Relaxed structures: AlP

A uniaxial stress strained AlP along [001]. Positive strain is tensile. The atoms and the rest of the lattice relaxed, so that the only stress is the imposed one.

AlP (F-43m), -0.75% uniaxial strain along [001], relaxed in LDA (VASP):
{"group": "I-4m2", "cell": {"a": 3.859, "c": 5.402}, "sites": [["Al", "2a", 0, 0, 0], ["P", "2d", 0, 0.5, 0.75]]}

AlP (F-43m), +0.75% uniaxial strain along [001], relaxed in LDA (VASP):
{"group": "I-4m2", "cell": {"a": 3.839, "c": 5.484}, "sites": [["Al", "2a", 0, 0, 0], ["P", "2d", 0, 0.5, 0.75]]}

AlP (F-43m), +1.5% uniaxial strain along [001], relaxed in LDA (VASP):
{"group": "I-4m2", "cell": {"a": 3.829, "c": 5.524}, "sites": [["Al", "2a", 0, 0, 0], ["P", "2d", 0, 0.5, 0.75]]}

AlP (F-43m), +1.5% uniaxial strain along [001], other dimensions held, relaxed in LDA (VASP):
{"group": "I-4m2", "cell": {"a": 3.849, "c": 5.524}, "sites": [["Al", "2a", 0, 0, 0], ["P", "2d", 0, 0.5, 0.75]]}
